Computed properties of Sc3FeBC3 (Cm)

Sc3FeBC3 was derived from Sc3CoBC3 (Cm; itself made from Sc3CoC4 by substitution) by replacing Co by Fe.

Structure relaxed by PBE in the program VASP. Relaxed separately: the machine-learned potential SevenNet-0.

Computing times, on virtual CPUs of a shared server
Method | k-points | One run
PBE (VASP) | 11×9×11 | 4 min on 16 CPUs
SevenNet-0 | n/a | under 1 s on 1 CPU
One run is the wall time to compute the 8-atom cell from scratch, at fixed geometry with those k-points, plus any analysis of its bands, orbitals and charges, which differs between methods.

The density of states is a broadened average over interpolated bands, and can be 20% or more from the value at the Fermi level itself. The formation energy's elemental references include diamond-cubic C. The spins were started parallel, and another order may lie lower.

Property | PBE | SevenNet-0
Formation energy (eV/atom) | −0.458 | −0.557
Spin moment per atom (μB) | 0.14 | n/a
Volume per atom (Å³) | 11.61 | 11.64
Bulk modulus (GPa) | n/a | 154
Density of states at E_F (states/eV per atom) | 0.49 | n/a

It has no band gap in PBE, and the states at the Fermi level are mainly Fe d and Sc d.

At 0 K, SevenNet-0 finds no imaginary vibration in a supercell of 64 atoms.

The crystal is monoclinic (Cm). Its primitive cell in extended XYZ format, in Å:
8
Lattice="0 3.4082 0 1.4853 0 -4.2128 -6.4789 -1.7041 0.0221" pbc="T T T"
B -4.579 0 -0.899
C -4.058 0 -2.311
C -0.921 1.704 -1.925
C -0.466 1.704 -3.295
Sc 0.733 0 -2.15
Sc -2.124 0 -0.768
Sc -2.844 1.704 -3.312
Fe -6.459 0 0.004